Trigonal LuFeO3 from first principles

This crystal was modelled from LaFeO3 (R-3c) by replacing La by Lu.

How was it computed?
Structure relaxed by r2SCAN in our DFT code. Also run on that structure: PBEsol+SOC (VASP). Relaxed separately: PBEsol (our DFT code).

Computing times, on virtual CPUs of a shared AMD EPYC server
Method | k-points | One run
r2SCAN (our DFT code) | 7×7×7 | 1.9 min on 1 CPU
r2SCAN (GPAW) | 7×7×7 | not given
PBEsol (our DFT code) | 7×7×7 | 56 s on 1 CPU
PBEsol+SOC (VASP) | 7×7×7 | not given
LAK (VASP) | 7×7×7 | not given
HSE06 (our DFT code) | 7×7×7 | 2.2 min on 12 CPUs
HSE12s (our DFT code) | 7×7×7 | 2.4 min on 12 CPUs
PBEsol+DMFT (w2dynamics) | 8×8×8 | not given
One run is the wall time to compute the 10-atom cell from scratch, at fixed geometry with those k-points, plus any analysis of its bands, orbitals and charges, which differs between methods. DMFT's k-points and times are for primitive cells, which can have fewer atoms, and one run covers its bands and all the iterations of its loop.

A machine-learned potential finds that this structure, once disturbed, distorts and gains at least 48 meV per atom. r2SCAN tends to overstate a metal's moments. r2SCAN often misses the gap of magnetic compounds like this one. The density of states is a broadened average over interpolated bands, and can be 20% or more from the value at the Fermi level itself. Bulk LuFeO3 was computed with parallel spins. At its relaxed geometry under PBEsol, the lower of two antiparallel starts ends about 25 meV per magnetic atom higher, and no other order was tried. That test may not hold for r2SCAN, which finds much larger moments.

What does the calculation predict?
Formation energy (eV/atom): r2SCAN gives −2.615
Spin moment per atom (μB): r2SCAN gives 1.00, PBEsol gives 0.47, PBEsol+SOC gives 0.67
Volume per atom (Å³): r2SCAN gives 11.14
Density of states within 0.4 eV of E_F (states/eV per atom): r2SCAN gives 0.15, PBEsol gives 0.66, PBEsol+SOC gives 0.67

It has no band gap in r2SCAN, and the states at the Fermi level are mainly Fe d and O p. LAK in the program VASP disagrees on the band gap, giving 0.38 eV. Dynamical mean-field theory (PBEsol+DMFT in w2dynamics; U = 7.2 eV and J = 0.82 eV on Fe d; a static U of 8 eV on O p; no 4f states) describes the paramagnet at 600 K. Such results depend on U and J, and a gap is typically 0.6 eV off. The paramagnet is an insulator, whose states are 45% Fe d just below the gap and 93% just above. It has a gap of about 2.9 eV and unscreened d moments of up to 4.6 μB.

What has been measured?
A sample of this composition has been made, with a cell that fits P63cm (quoted by Xu et al., 2014).

What is known of its stability?
At 0 K, PBEsol finds it unstable against strain.

Where are the atoms?
The crystal is trigonal, R-3c (No. 167, hexagonal axes), with a = 5.464 Å, c = 12.923 Å. Its sites are O 18e (0, 0.3924, 1/4); Fe 6b (0, 0, 0); Lu 6a (0, 0, 1/4).